Relaxed structures: SnGeSi6

In SnGeSi6, every Ge atom was replaced by C or Pb. Each began in the structure of SnGeSi6, and the atoms and the lattice relaxed within its symmetry.

SnGeSi6 (R3m), relaxed in PBEsol (VASP):
{"group": "R3m", "cell": {"a": 7.919, "c": 9.674}, "sites": [["Ge", "3a", 0, 0, 0.0117], ["Si", "9b", 0.0159, 0.508, 0.9963], ["Si", "9b", 0.1683, 0.3365, 0.0841], ["Sn", "3a", 0, 0, 0.747]]}

SnCSi6 (R3m), relaxed in PBEsol (VASP):
{"group": "R3m", "cell": {"a": 7.465, "c": 9.261}, "sites": [["C", "3a", 0, 0, 0.0131], ["Si", "9b", 0.0218, 0.5109, 0.9955], ["Si", "9b", 0.0377, 0.5189, 0.7438], ["Sn", "3a", 0, 0, 0.7689]]}

SnCSi6 (R3m), relaxed in LDA (GPAW):
{"group": "R3m", "cell": {"a": 7.42, "c": 9.2}, "sites": [["C", "3a", 0, 0, 0.0128], ["Si", "9b", 0.0214, 0.5107, 0.9956], ["Si", "9b", 0.0377, 0.5189, 0.7437], ["Sn", "3a", 0, 0, 0.7693]]}

SnPbSi6 (R3m), relaxed in PBEsol (VASP):
{"group": "R3m", "cell": {"a": 8.143, "c": 9.858}, "sites": [["Pb", "3a", 0, 0, 0.0118], ["Si", "9b", 0.0158, 0.5079, 0.9972], ["Si", "9b", 0.1764, 0.3528, 0.0875], ["Sn", "3a", 0, 0, 0.734]]}

SnPbSi6 (R3m), relaxed in LDA (GPAW):
{"group": "R3m", "cell": {"a": 8.084, "c": 9.791}, "sites": [["Pb", "3a", 0, 0, 0.0122], ["Si", "9b", 0.0151, 0.5075, 0.997], ["Si", "9b", 0.1764, 0.3527, 0.0872], ["Sn", "3a", 0, 0, 0.735]]}

SnPbSi6 (R3m), held on the lattice of SnGeSi6, relaxed in PBEsol (VASP):
{"group": "R3m", "cell": {"a": 7.921, "c": 9.667}, "sites": [["Pb", "3a", 0, 0, 0.9925], ["Si", "9b", 0.0269, 0.5135, 0.0036], ["Si", "9b", 0.1713, 0.3426, 0.0947], ["Sn", "3a", 0, 0, 0.7125]]}

SnPbSi6 (R3m), held on the lattice of SnGeSi6, relaxed in LDA (GPAW):
{"group": "R3m", "cell": {"a": 7.871, "c": 9.609}, "sites": [["Pb", "3a", 0, 0, 0.9997], ["Si", "9b", 0.0226, 0.5113, 0.0008], ["Si", "9b", 0.1732, 0.3465, 0.0921], ["Sn", "3a", 0, 0, 0.7216]]}
